Relaxed structures: SnAl4O7

In SnAl4O7, one Sn atom in 4 was replaced by Au or Bi. All runs used one cell of 48 atoms, in which the atoms and the lattice relaxed.

SnAl4O7 (Pmn21), relaxed in HSE06:
{"group": "Pmn2_1", "cell": {"a": 12.695, "b": 5.189, "c": 5.003}, "sites": [["Al", "4b", 0.1212, 0.1695, 0.0003], ["Al", "4b", 0.2442, 0.6709, 0.0149], ["O", "2a", 0, 0.3065, 0.0981], ["O", "4b", 0.1242, 0.8372, 0.0797], ["O", "4b", 0.1493, 0.201, 0.6695], ["O", "4b", 0.2182, 0.365, 0.1717], ["Sn", "2a", 0, 0.6642, 0.3304]]}

SnAl4O7 (Pmn21), relaxed in PBEsol:
{"group": "Pmn2_1", "cell": {"a": 12.671, "b": 5.186, "c": 4.971}, "sites": [["Al", "4b", 0.1207, 0.1697, 0], ["Al", "4b", 0.2448, 0.6732, 0.0144], ["O", "2a", 0, 0.3094, 0.1028], ["O", "4b", 0.124, 0.837, 0.0843], ["O", "4b", 0.146, 0.1976, 0.6626], ["O", "4b", 0.2205, 0.363, 0.1665], ["Sn", "2a", 0, 0.6646, 0.3422]]}

SnAl4O7 (Pmn21), relaxed in r2SCAN:
{"group": "Pmn2_1", "cell": {"a": 12.639, "b": 5.178, "c": 4.966}, "sites": [["Al", "4b", 0.1208, 0.1699, 0.0001], ["Al", "4b", 0.2443, 0.6732, 0.014], ["O", "2a", 0, 0.3103, 0.1005], ["O", "4b", 0.1237, 0.8375, 0.0836], ["O", "4b", 0.1478, 0.1957, 0.6647], ["O", "4b", 0.2199, 0.3643, 0.1677], ["Sn", "2a", 0, 0.6661, 0.3401]]}

Au substituting for Sn in SnAl4O7 (Pmn21), 1 in 4, spin-polarized, relaxed in HSE06:
48
Lattice="0 5.1768 5.0225 0 -5.1869 5.0335 12.9037 0 0" pbc="T T T"
O 1.949 -1.14 1.616
O 10.955 -1.14 1.616
O 6.452 1.57 1.846
O 4.829 -0.819 2.162
O 8.075 -0.819 2.162
Al 3.318 -1.715 2.426
Al 9.586 -1.715 2.426
Al 4.927 0.921 2.456
Al 7.977 0.921 2.456
Sn 0 -3.432 3.438
O 2.799 -1.949 4.134
O 10.105 -1.949 4.134
O 4.738 1.24 4.119
O 8.166 1.24 4.119
O 2.869 3.34 4.136
O 10.035 3.34 4.136
O 4.467 -4.2 4.163
O 8.437 -4.2 4.163
Au 0 1.403 4.424
O 0 -1.394 4.526
O 1.949 0.803 4.536
O 10.955 0.803 4.536
O 0 3.585 4.535
O 1.577 -4.359 4.651
O 11.327 -4.359 4.651
Al 3.352 1.795 4.909
Al 9.552 1.795 4.909
Al 3.132 -3.523 4.951
Al 9.771 -3.523 4.951
Al 1.646 -0.884 5.009
Al 11.258 -0.884 5.009
Al 1.572 4.258 4.995
Al 11.331 4.258 4.995
Sn 6.452 -1.712 5.828
Sn 6.452 3.42 5.944
O 3.741 1.905 6.647
O 9.162 1.905 6.647
O 3.638 -3.304 6.654
O 9.266 -3.304 6.654
O 1.971 -1.035 6.662
O 10.932 -1.035 6.662
O 4.852 -0.861 7.095
O 8.051 -0.861 7.095
O 6.452 1.569 7.122
Al 3.312 -1.713 7.442
Al 9.591 -1.713 7.442
Al 4.9 0.85 7.549
Al 8.003 0.85 7.549

Au substituting for Sn in SnAl4O7 (Pmn21), 1 in 4, spin-polarized, relaxed in PBEsol:
48
Lattice="0 5.1753 4.9905 0 -5.1908 5.007 12.8783 0 0" pbc="T T T"
O 1.897 -1.143 1.635
O 10.982 -1.143 1.635
O 6.439 1.581 1.811
O 4.82 -0.819 2.129
O 8.059 -0.819 2.129
Al 3.301 -1.705 2.416
Al 9.577 -1.705 2.416
Al 4.921 0.924 2.441
Al 7.957 0.924 2.441
Sn 0 -3.436 3.376
O 2.816 -1.944 4.134
O 10.063 -1.944 4.134
O 4.772 1.228 4.126
O 8.107 1.228 4.126
O 2.891 3.352 4.132
O 9.987 3.352 4.132
O 4.507 -4.213 4.177
O 8.371 -4.213 4.177
Au 0 1.353 4.438
O 0 -1.449 4.472
O 1.96 0.797 4.465
O 10.918 0.797 4.465
O 0 3.579 4.456
O 1.574 -4.364 4.602
O 11.304 -4.364 4.602
Al 3.135 -3.536 4.924
Al 9.744 -3.536 4.924
Al 3.355 1.789 4.884
Al 9.523 1.789 4.884
Al 1.63 -0.882 4.982
Al 11.249 -0.882 4.982
Al 1.557 4.251 4.96
Al 11.321 4.251 4.96
Sn 6.439 -1.714 5.746
Sn 6.439 3.412 5.854
O 3.604 -3.313 6.641
O 9.274 -3.313 6.641
O 3.709 1.894 6.632
O 9.17 1.894 6.632
O 1.937 -0.998 6.653
O 10.942 -0.998 6.653
O 4.847 -0.866 7.036
O 8.031 -0.866 7.036
O 6.439 1.578 7.054
Al 3.298 -1.702 7.399
Al 9.581 -1.702 7.399
Al 4.896 0.847 7.506
Al 7.982 0.847 7.506

Au substituting for Sn in SnAl4O7 (Pmn21), 1 in 4, spin-polarized, relaxed in r2SCAN:
48
Lattice="0 5.1706 4.9887 0 -5.1751 4.9938 12.8516 0 0" pbc="T T T"
O 1.917 -1.117 1.628
O 10.934 -1.117 1.628
O 6.426 1.588 1.821
O 4.816 -0.814 2.128
O 8.036 -0.814 2.128
Al 3.302 -1.699 2.413
Al 9.549 -1.699 2.413
Al 4.913 0.923 2.442
Al 7.939 0.923 2.442
Sn 0 -3.439 3.363
O 2.812 -1.941 4.123
O 10.039 -1.941 4.123
O 4.748 1.216 4.117
O 8.104 1.216 4.117
O 2.875 3.338 4.127
O 9.977 3.338 4.127
O 4.474 -4.214 4.158
O 8.378 -4.214 4.158
Au 0 1.382 4.366
O 0 -1.428 4.471
O 1.959 0.79 4.463
O 10.893 0.79 4.463
O 0 3.587 4.475
O 1.568 -4.346 4.598
O 11.284 -4.346 4.598
Al 3.126 -3.524 4.919
Al 9.726 -3.524 4.919
Al 3.347 1.782 4.88
Al 9.505 1.782 4.88
Al 1.632 -0.883 4.97
Al 11.22 -0.883 4.97
Al 1.562 4.255 4.962
Al 11.29 4.255 4.962
Sn 6.426 -1.694 5.742
Sn 6.426 3.431 5.855
O 3.606 -3.296 6.626
O 9.246 -3.296 6.626
O 1.942 -1 6.634
O 10.909 -1 6.634
O 3.703 1.901 6.621
O 9.148 1.901 6.621
O 4.837 -0.853 7.027
O 8.015 -0.853 7.027
O 6.426 1.59 7.056
Al 3.294 -1.693 7.389
Al 9.558 -1.693 7.389
Al 4.887 0.855 7.497
Al 7.965 0.855 7.497

Bi substituting for Sn in SnAl4O7 (Pmn21), 1 in 4, spin-polarized, relaxed in HSE06:
48
Lattice="0 5.201 5.0011 0 -5.194 4.9938 12.6357 0 0" pbc="T T T"
O 1.835 -1.052 1.667
O 10.8 -1.052 1.667
O 6.318 1.597 2.012
O 4.732 -0.84 2.1
O 7.904 -0.84 2.1
Al 3.211 -1.704 2.426
Al 9.424 -1.704 2.426
Al 4.788 0.88 2.512
Al 7.847 0.88 2.512
Bi 0 1.982 3.051
Sn 0 -3.45 3.319
O 4.446 -4.151 4.151
O 8.189 -4.151 4.151
O 2.766 -1.888 4.152
O 9.87 -1.888 4.152
O 4.445 1.064 4.166
O 8.19 1.064 4.166
O 2.79 3.32 4.174
O 9.846 3.32 4.174
O 0 3.674 4.425
O 0 -1.639 4.503
O 1.574 -4.342 4.609
O 11.061 -4.342 4.609
O 1.574 0.821 4.648
O 11.062 0.821 4.648
Al 3.1 -3.476 4.923
Al 9.535 -3.476 4.923
Al 3.069 1.698 4.93
Al 9.566 1.698 4.93
Al 1.516 -0.883 5.004
Al 11.12 -0.883 5.004
Al 1.552 4.329 4.999
Al 11.083 4.329 4.999
Sn 6.318 -1.743 5.845
Sn 6.318 3.455 5.841
O 3.57 -3.3 6.638
O 9.065 -3.3 6.638
O 1.782 -1.158 6.681
O 10.854 -1.158 6.681
O 3.539 1.906 6.654
O 9.097 1.906 6.654
O 6.318 1.589 6.995
O 4.701 -0.831 7.075
O 7.935 -0.831 7.075
Al 3.206 -1.73 7.432
Al 9.43 -1.73 7.432
Al 4.778 0.888 7.491
Al 7.858 0.888 7.491

Bi substituting for Sn in SnAl4O7 (Pmn21), 1 in 4, spin-polarized, relaxed in PBEsol:
48
Lattice="0 5.2093 4.9912 0 -5.18 4.9606 12.6119 0 0" pbc="T T T"
O 1.798 -1.045 1.686
O 10.814 -1.045 1.686
O 6.306 1.614 1.996
O 4.733 -0.839 2.076
O 7.879 -0.839 2.076
Al 3.205 -1.692 2.415
Al 9.406 -1.692 2.415
Al 4.785 0.882 2.513
Al 7.827 0.882 2.513
Bi 0 2.025 2.993
O 4.475 -4.155 4.154
O 8.136 -4.155 4.154
O 2.794 -1.861 4.153
O 9.818 -1.861 4.153
O 4.468 1.055 4.187
O 8.144 1.055 4.187
O 2.807 3.342 4.184
O 9.805 3.342 4.184
O 0 -1.634 4.434
O 0 3.69 4.404
O 1.567 -4.315 4.567
O 11.044 -4.315 4.567
O 1.556 0.844 4.613
O 11.056 0.844 4.613
Al 3.104 -3.47 4.899
Al 9.508 -3.47 4.899
Al 3.065 1.703 4.917
Al 9.547 1.703 4.917
Al 1.505 -0.87 4.965
Al 11.107 -0.87 4.965
Al 1.547 4.347 4.993
Al 11.065 4.347 4.993
Sn 6.306 -1.727 5.771
Sn 6.306 3.466 5.774
O 3.541 -3.299 6.625
O 9.071 -3.299 6.625
O 1.723 -1.16 6.663
O 10.889 -1.16 6.663
O 3.507 1.908 6.652
O 9.105 1.908 6.652
O 6.306 1.607 6.946
O 4.682 -0.82 7.022
O 7.93 -0.82 7.022
Al 3.182 -1.714 7.394
Al 9.43 -1.714 7.394
Al 4.772 0.898 7.464
Al 7.84 0.898 7.464
Sn 0 1.774 8.23
